Relaxed structures: CaMgGe

In CaMgGe, one Ge atom in 8 was replaced by P or As. All runs used one cell of 24 atoms, in which the atoms and the lattice relaxed.

CaMgGe (Pnma), relaxed in r2SCAN:
{"group": "Pnma", "cell": {"a": 7.497, "b": 4.439, "c": 8.335}, "sites": [["Ca", "4c", 0.0198, 0.25, 0.1806], ["Ge", "4c", 0.2308, 0.75, 0.3854], ["Mg", "4c", 0.1426, 0.25, 0.5632]]}

P substituting for Ge in CaMgGe (Pnma), 1 in 8, relaxed in r2SCAN:
24
Lattice="-7.4107 4.4112 0.0016 7.4107 4.4112 -0.0016 0.0017 -4.4112 -8.4053" pbc="T T T"
Mg -2.654 1.103 -7.906
Mg 4.749 1.103 -7.874
Ge -5.397 1.103 -7.427
Ge 1.959 1.103 -7.436
Ca -0.148 -1.107 -6.887
Ca -0.148 3.312 -6.887
Ca -3.864 3.301 -5.73
Ca 3.547 3.315 -5.732
Ge 5.686 1.103 -5.167
P -1.693 1.103 -5.132
Mg 1.07 1.103 -4.734
Mg 1.051 5.514 -4.736
Mg -1.05 -1.1 -3.659
Mg -1.05 3.305 -3.659
Ge -5.696 3.314 -3.263
Ge 1.715 3.303 -3.265
Ca -3.551 1.103 -2.702
Ca 3.856 1.103 -2.697
Ca 0.175 1.103 -1.482
Ca 0.147 5.514 -1.513
Ge -1.985 3.297 -0.958
Ge 5.425 3.32 -0.96
Mg -4.767 3.305 -0.527
Mg 2.643 3.312 -0.529

P substituting for Ge in CaMgGe (Pnma), 1 in 8, relaxed in PBEsol:
24
Lattice="-7.3419 4.3867 0.003 7.3419 4.3867 -0.003 0.0034 -4.3867 -8.369" pbc="T T T"
Mg -2.611 1.097 -7.855
Mg 4.717 1.097 -7.842
Ge -5.361 1.097 -7.383
Ge 1.931 1.097 -7.394
Ca -0.15 -1.099 -6.855
Ca -0.15 3.292 -6.855
Ca -3.829 3.281 -5.704
Ca 3.513 3.3 -5.707
Ge 5.62 1.097 -5.156
P -1.693 1.097 -5.134
Mg 1.07 1.097 -4.714
Mg 1.05 5.483 -4.716
Mg -1.051 -1.089 -3.647
Mg -1.051 3.282 -3.647
Ge -5.627 3.295 -3.235
Ge 1.715 3.285 -3.238
Ca -3.513 1.097 -2.692
Ca 3.828 1.097 -2.679
Ca 0.177 1.097 -1.477
Ca 0.147 5.483 -1.511
Ge -1.955 3.279 -0.966
Ge 5.387 3.301 -0.969
Mg -4.734 3.286 -0.524
Mg 2.608 3.294 -0.527

As substituting for Ge in CaMgGe (Pnma), 1 in 8, relaxed in r2SCAN:
24
Lattice="-7.4311 4.4238 -0.0044 7.4311 4.4238 0.0044 -0.0049 -4.4238 -8.4303" pbc="T T T"
Mg -2.683 1.106 -7.955
Mg 4.758 1.106 -7.899
Ge -5.425 1.106 -7.46
Ge 1.962 1.106 -7.46
Ca -0.15 -1.124 -6.915
Ca -0.15 3.336 -6.915
Ca -3.89 3.326 -5.754
Ca 3.541 3.31 -5.749
As -1.716 1.106 -5.162
Ge 5.697 1.106 -5.18
Mg 1.096 1.106 -4.743
Mg 1.055 5.53 -4.747
Mg -1.046 -1.141 -3.652
Mg -1.046 3.353 -3.652
Ge -5.711 3.321 -3.273
Ge 1.72 3.315 -3.269
Ca -3.576 1.106 -2.693
Ca 3.864 1.106 -2.703
Ca 0.17 1.106 -1.497
Ca 0.154 5.53 -1.5
Ge -1.992 3.308 -0.963
Ge 5.439 3.328 -0.959
Mg -4.779 3.318 -0.533
Mg 2.652 3.317 -0.528

As substituting for Ge in CaMgGe (Pnma), 1 in 8, relaxed in PBEsol:
24
Lattice="-7.3622 4.4002 -0.0033 7.3622 4.4002 0.0033 -0.0036 -4.4002 -8.3952" pbc="T T T"
Mg -2.645 1.1 -7.912
Mg 4.726 1.1 -7.866
Ge -5.389 1.1 -7.417
Ge 1.935 1.1 -7.419
Ca -0.153 -1.116 -6.884
Ca -0.153 3.316 -6.884
Ca -3.856 3.307 -5.73
Ca 3.507 3.293 -5.726
As -1.714 1.1 -5.16
Ge 5.63 1.1 -5.171
Mg 1.096 1.1 -4.723
Mg 1.055 5.5 -4.727
Mg -1.046 -1.132 -3.641
Mg -1.046 3.332 -3.641
Ge -5.642 3.302 -3.246
Ge 1.72 3.298 -3.242
Ca -3.538 1.1 -2.682
Ca 3.835 1.1 -2.688
Ca 0.171 1.1 -1.494
Ca 0.154 5.5 -1.498
Ge -1.961 3.29 -0.97
Ge 5.401 3.31 -0.966
Mg -4.747 3.3 -0.53
Mg 2.615 3.3 -0.527
